Ga6P3SbAs2 (Pm)

This crystal was modelled from Ga2PAs (Pm; itself made from GaP by substitution) by replacing 33.3% of the As by Sb in an ordered pattern.

How was it computed?
The geometry is from r2SCAN (our DFT code, 500 eV cutoff) under symmetry constraints. Single-point runs followed with the hybrid HSE06@PBE (GPAW). Values from PBEsol (our DFT code) follow a separate relaxation.

Computing times, on virtual CPUs of a shared Intel Xeon (Granite Rapids) server
Method | k-points | One run
r2SCAN (our DFT code) | 4×7×3 | 3.3 min on 2 CPUs
r2SCAN (VASP) | 4×7×3 | not given
PBEsol (our DFT code) | 4×7×3 | 3.5 min on 1 CPU
SCAN (VASP) | 4×7×3 | not given
HSE06@PBE (GPAW) | 2×4×2 | not given
One run is the wall time to compute the 12-atom cell from scratch, at fixed geometry with those k-points, plus any analysis of its bands, orbitals and charges, which differs between methods.

The formation energy's elemental references include orthorhombic P.

Where are the atoms?
Monoclinic, Pm (No. 6), with a = 6.908 Å, b = 3.984 Å, c = 9.753 Å, β = 90.0°
P 1a (0.005, 0, 0.746), 1b (0.163, 1/2, 0.416), 1a (0.327, 0, 0.093)
Ga 1a (0.007, 0, 0.993), 1b (0.491, 1/2, 0.020), 1a (0.688, 0, 0.661), 1b (0.843, 1/2, 0.330), 1b (0.149, 1/2, 0.659), 1a (0.323, 0, 0.337)
Sb 1b (0.498, 1/2, 0.754)
As 1a (0.669, 0, 0.411), 1b (0.838, 1/2, 0.080)

What is known of its stability?
At 0 K, the machine-learned potential MACE-MPA-0 finds no imaginary vibration in a supercell of 24 atoms. Its r2SCAN energy of mixing from Ga2PAs and Ga2PSb in the Pm structure is +13 meV/atom.

What does the calculation predict?
Band gap (eV): r2SCAN gives 0.78, HSE06@PBE gives 1.08, PBEsol gives 0.34
Formation energy (eV/atom): r2SCAN gives −0.418, PBEsol gives −0.298
Volume per atom (Å³): r2SCAN gives 22.37, PBEsol gives 22.21
Bulk modulus (GPa): PBEsol gives 72

In r2SCAN the gap is direct; the valence edge is mainly Sb p and Ga p; the conduction edge is mainly Ga s and P s.